Relaxed structures: Li2Se

In Li2Se, every Se atom was replaced by O, S or Te. Each began in the structure of Li2Se, and the atoms and the lattice relaxed within its symmetry.

Li2Se (Fm-3m), relaxed in rSCAN (GPAW):
{"group": "Fm-3m", "cell": {"a": 5.998}, "sites": [["Li", "8c", 0.25, 0.25, 0.25], ["Se", "4a", 0, 0, 0]]}

Li2Te (Fm-3m), relaxed in rSCAN (GPAW):
{"group": "Fm-3m", "cell": {"a": 6.528}, "sites": [["Li", "8c", 0.25, 0.25, 0.25], ["Te", "4a", 0, 0, 0]]}
